Relaxed structures: Ge2SiN4

In Ge2SiN4, one N atom in 16 was replaced by C, O or S. All runs used one cell of 28 atoms, in which the atoms and the lattice relaxed.

C substituting for N in Ge2SiN4 (I-42d), 1 in 16, spin-polarized, relaxed in PBE (VASP):
28
Lattice="-0.036 -6.6848 -0.0297 -6.813 -0.0369 0.0293 0.0294 -0.0304 -6.8094" pbc="T T T"
Si -6.799 -3.42 -6.772
C -4.857 -6.073 -6.65
N -5.366 -2.427 -6.636
Ge -1.687 -0.874 -5.907
N -0.19 -4.359 -5.365
N -3.211 -4.013 -5.376
Ge -5.943 -5.912 -5.085
Ge -4.326 -2.547 -5.099
N -3.266 -0.997 -4.874
N -0.188 -0.696 -4.823
Ge -1.708 -4.199 -4.314
N -4.87 -5.718 -3.556
N -5.382 -2.726 -3.563
Si -3.433 -6.704 -3.424
Si -0.006 -1.701 -3.417
N -1.999 -5.703 -3.247
N -1.424 -2.712 -3.23
Ge -5.103 -4.22 -2.48
N -3.571 -1.048 -1.994
N -6.653 -0.741 -1.966
Ge -0.928 -5.883 -1.726
Ge -2.488 -2.517 -1.715
N -3.563 -4.009 -1.45
N -6.614 -4.441 -1.375
Ge -5.115 -0.891 -0.923
N -1.977 -6.016 -0.189
N -1.438 -2.345 -0.182
Si -3.389 -4.98 -0.009

O substituting for N in Ge2SiN4 (I-42d), 1 in 16, spin-polarized, relaxed in PBE (VASP):
28
Lattice="-0.0025 -6.6164 -0.0018 -6.882 -0.0026 0.0596 0.0596 -0.0018 -6.8588" pbc="T T T"
Si 0.043 -3.291 -6.822
N -5.4 -2.27 -6.621
Ge -1.7 -0.834 -5.903
N -0.168 -4.254 -5.374
N -3.267 -4.013 -5.4
Ge -4.347 -2.488 -5.092
Ge -5.964 -5.808 -5.026
N -3.279 -0.956 -4.873
N -0.236 -0.672 -4.791
Ge -1.712 -4.141 -4.339
N -4.884 -5.644 -3.455
N -5.414 -2.654 -3.541
Si -3.42 -6.601 -3.399
Si 0.003 -1.69 -3.417
N -1.982 -5.612 -3.212
N -1.426 -2.677 -3.225
Ge -5.138 -4.135 -2.417
N -3.562 -1.029 -1.999
N -6.693 -0.691 -1.922
Ge -0.886 -5.794 -1.695
Ge -2.463 -2.479 -1.703
N -3.585 -3.913 -1.405
N -6.673 -4.303 -1.329
Ge -5.105 -0.899 -0.987
N -1.948 -5.951 -0.157
O -4.705 -5.946 -0.129
N -1.456 -2.308 -0.148
Si -3.361 -4.942 -0.036

S substituting for N in Ge2SiN4 (I-42d), 1 in 16, relaxed in PBE (VASP):
28
Lattice="-0.0484 -6.6856 0.0085 -6.9338 -0.0488 0.0266 0.0262 0.0093 -6.9657" pbc="T T T"
S -4.996 -6.114 -6.864
Si -0.023 -3.381 -6.907
N -5.499 -2.48 -6.704
Ge -1.742 -0.823 -6.029
N -3.261 -3.969 -5.474
N -0.243 -4.329 -5.427
Ge -4.415 -2.499 -5.18
Ge -6.15 -5.866 -4.973
N -3.278 -0.996 -4.926
N -0.216 -0.668 -4.931
Ge -1.78 -4.175 -4.373
N -4.951 -5.672 -3.553
N -5.475 -2.672 -3.6
Si -3.484 -6.681 -3.465
Si -0.053 -1.691 -3.528
N -2.066 -5.655 -3.285
N -1.449 -2.7 -3.317
Ge -5.218 -4.149 -2.426
N -6.849 -0.738 -2.085
N -3.536 -1.004 -2.043
Ge -2.437 -2.472 -1.759
Ge -0.966 -5.85 -1.75
N -3.573 -3.941 -1.452
N -6.832 -4.373 -1.416
Ge -5.26 -1.364 -1.264
N -1.979 -5.992 -0.16
N -1.456 -2.337 -0.157
Si -3.285 -4.854 -0.004
